Computed properties of Ag2MgGeS4 (I-4)

Ag2MgGeS4 was modelled from Ag2ZnGeS4 (I-4) by replacing Zn by Mg.

We optimised the atoms and lattice with plane-wave PBEsol in GPAW, keeping the symmetry. We then ran the hybrid PBE0@PBE (GPAW) on the result. For comparison we relaxed it with the machine-learned potential PET-MAD-S 1.6.

Computing times, on virtual CPUs of a shared server
Method | k-points | One run
PBEsol (GPAW) | 6×6×6 | 4.1 min on 2 CPUs
PBE0@PBE (GPAW) | 3×3×3 | 1.7 min on 2 CPUs
PET-MAD-S 1.6 | n/a | under 1 s on 1 CPU
One run is the wall time to compute the 8-atom cell from scratch, at fixed geometry with those k-points, plus any analysis of its bands, orbitals and charges, which differs between methods.

The formation energy's elemental references include the S8 molecule.

Property | Method and value
Band gap (eV) | PBEsol gives 1.09, PBE0@PBE gives 3.00
Formation energy (eV/atom) | PBEsol gives −0.550, PET-MAD-S 1.6 gives −0.675
Volume per atom (Å³) | PBEsol gives 21.82, PET-MAD-S 1.6 gives 22.40
Bulk modulus (GPa) | PET-MAD-S 1.6 gives 55
Harmonic-mean electron mass (m_e) | PBEsol gives 0.172
Harmonic-mean hole mass (m_e) | PBEsol gives 0.55

In PBEsol the gap is direct; the valence edge is mainly S p and Ag d.

At 0 K, PET-MAD-S 1.6 finds no imaginary vibration in a supercell of 64 atoms.

data_Ag2MgGeS4
_symmetry_space_group_name_H-M 'I-4'
_symmetry_Int_Tables_number 82
_cell_length_a 5.653
_cell_length_b 5.653
_cell_length_c 10.926
_cell_angle_alpha 90
_cell_angle_beta 90
_cell_angle_gamma 90
loop_
_atom_site_label
_atom_site_fract_x
_atom_site_fract_y
_atom_site_fract_z
S1 0.2256 0.2326 0.1187
Mg1 0 0.5 0.25
Ge1 0 0 0
Ag1 0 0 0.5
Ag2 0.5 0 0.25

Mg has 4 S at 2.44 Å; Ag has 4 S at 2.49 to 2.52 Å; Ge has 4 S at 2.24 Å.